Relaxed structures: W2S2SeTe

In W2S2SeTe, one W atom in 8 (next to 3 S and 3 Te) was replaced by Nb or Mo. All runs used one cell of 24 atoms, in which the atoms and the lattice relaxed.

Nb substituting for W (next to 3 S and 3 Te) in W2S2SeTe (P3m1), 1 in 8, relaxed in r2SCAN+D3(BJ) (VASP):
{"group": "P3m1", "cell": {"a": 6.624, "c": 12.915}, "sites": [["Nb", "1c", "2/3", "1/3", 0.2748], ["S", "1a", 0, 0, 0.3849], ["S", "1c", "2/3", "1/3", 0.6181], ["S", "3d", 0.0057, 0.5028, 0.3875], ["S", "3d", 0.1668, 0.3336, 0.6179], ["Se", "1c", "2/3", "1/3", 0.8636], ["Se", "3d", 0.1666, 0.3331, 0.8635], ["Te", "1a", 0, 0, 0.1263], ["Te", "3d", 0.0025, 0.5012, 0.123], ["W", "1a", 0, 0, 0.7337], ["W", "3d", 0, 0.5, 0.734], ["W", "3d", 0.168, 0.336, 0.2737]]}

Nb substituting for W (next to 3 S and 3 Te) in W2S2SeTe (P3m1), 1 in 8, relaxed in rev-vdW-DF2 (VASP):
{"group": "P3m1", "cell": {"a": 6.63, "c": 12.913}, "sites": [["Nb", "1c", "2/3", "1/3", 0.2745], ["S", "1a", 0, 0, 0.3858], ["S", "1c", "2/3", "1/3", 0.6171], ["S", "3d", 0.0053, 0.5026, 0.3885], ["S", "3d", 0.1668, 0.3336, 0.6169], ["Se", "1c", "2/3", "1/3", 0.8654], ["Se", "3d", 0.1665, 0.3331, 0.8653], ["Te", "1a", 0, 0, 0.1244], ["Te", "3d", 0.0022, 0.5011, 0.1211], ["W", "1a", 0, 0, 0.7339], ["W", "3d", 0, 0.5, 0.7341], ["W", "3d", 0.1681, 0.3362, 0.2735]]}

Mo substituting for W (next to 3 S and 3 Te) in W2S2SeTe (P3m1), 1 in 8, relaxed in r2SCAN+D3(BJ) (VASP):
{"group": "P3m1", "cell": {"a": 6.574, "c": 13.017}, "sites": [["Mo", "1c", "2/3", "1/3", 0.2701], ["S", "1a", 0, 0, 0.3856], ["S", "1c", "2/3", "1/3", 0.6195], ["S", "3d", 0.0005, 0.5002, 0.3857], ["S", "3d", 0.1667, 0.3334, 0.6195], ["Se", "1c", "2/3", "1/3", 0.8646], ["Se", "3d", 0.1667, 0.3333, 0.8646], ["Te", "1a", 0, 0, 0.1243], ["Te", "3d", 0.5002, 0.0005, 0.1233], ["W", "1a", 0, 0, 0.7355], ["W", "3d", 0.1675, 0.335, 0.2715], ["W", "3d", 0.5, 0, 0.7355]]}

Mo substituting for W (next to 3 S and 3 Te) in W2S2SeTe (P3m1), 1 in 8, relaxed in rev-vdW-DF2 (VASP):
{"group": "P3m1", "cell": {"a": 6.581, "c": 13.014}, "sites": [["Mo", "1c", "2/3", "1/3", 0.2698], ["S", "1a", 0, 0, 0.3866], ["S", "1c", "2/3", "1/3", 0.6186], ["S", "3d", 0.0001, 0.5, 0.3866], ["S", "3d", 0.1667, 0.3334, 0.6186], ["Se", "1c", "2/3", "1/3", 0.8665], ["Se", "3d", 0.1667, 0.3333, 0.8665], ["Te", "1a", 0, 0, 0.1223], ["Te", "3d", 0.5003, 0.0006, 0.1215], ["W", "1a", 0, 0, 0.7358], ["W", "3d", 0.1674, 0.3348, 0.2713], ["W", "3d", 0.5, 0, 0.7358]]}
